Tetragonal Co8Al3B from first principles

Co8Al3B was derived from Co2B (I4/mcm) by replacing 75% of the B by Al in an ordered pattern.

r2SCAN: meta-GGA DFT (VASP), gave the structure
PBEsol: plane-wave DFT (VASP), relaxed for itself
MACE-MPA-0: machine-learned potential, relaxed for itself

Computing times, on virtual CPUs of a shared Intel Xeon server
Method | k-points | One run
r2SCAN (VASP) | 7×6×6 | not given
r2SCAN (GPAW) | 7×6×6 | 4 min on 8 CPUs
PBEsol (VASP) | 7×6×6 | not given
OFR2 (VASP) | 7×6×6 | not given
MACE-MPA-0 | n/a | under 1 s on 1 CPU
PBEsol+DMFT (w2dynamics) | 8×8×8 | not given
One run is the wall time to compute the 12-atom cell from scratch, at fixed geometry with those k-points, plus any analysis of its bands, orbitals and charges, which differs between methods. DMFT's k-points and times are for primitive cells, which can have fewer atoms, and one run covers its bands and all the iterations of its loop.

r2SCAN tends to overstate a metal's moments. The density of states is a broadened average over interpolated bands, and can be 20% or more from the value at the Fermi level itself. Bulk Co8Al3B was computed with parallel spins. At its relaxed geometry under PBEsol, the lower of two antiparallel starts ends about 20 meV per magnetic atom higher, and no other order was tried. That test may not hold for r2SCAN, which finds much larger moments.

Property | r2SCAN | PBEsol | MACE-MPA-0
Formation energy (eV/atom) | 0.027 | −0.004 | −0.014
Spin moment per atom (μB) | 0.96 | 0.69 | n/a
Volume per atom (Å³) | 11.26 | 10.95 | 11.41
Bulk modulus (GPa) | n/a | n/a | 164
Density of states within 0.4 eV of E_F (states/eV per atom) | 0.73 | 1.14 | n/a

It has no band gap in r2SCAN, and the states at the Fermi level are mainly Co d. Dynamical mean-field theory (PBEsol+DMFT in w2dynamics; U = 7.3 eV and J = 0.88 eV on Co d) describes the paramagnet at 600 K. Such results depend on U and J. The paramagnet is a Fermi liquid. It has a mass enhancement of 2.0 and no large unscreened d moment.

At 0 K, MACE-MPA-0 finds no imaginary vibration at the zone centre. In r2SCAN it is unstable against its elements.

The crystal is tetragonal (P422). Its primitive cell in fractional coordinates:
a, b, c = 4.881, 5.262, 5.262 Å; α, β, γ = 90°, 90°, 90°
Al 0.75 0 0
Al 0.25 0.5 0.5
Al 0.25 0 0
B 0.75 0.5 0.5
Co 0.9724 0.6445 0.1697
Co 0.5276 0.1697 0.6445
Co 0.5276 0.8303 0.3555
Co 0.9724 0.3555 0.8303
Co 0.9724 0.1697 0.3555
Co 0.5276 0.6445 0.8303
Co 0.5276 0.3555 0.1697
Co 0.9724 0.8303 0.6445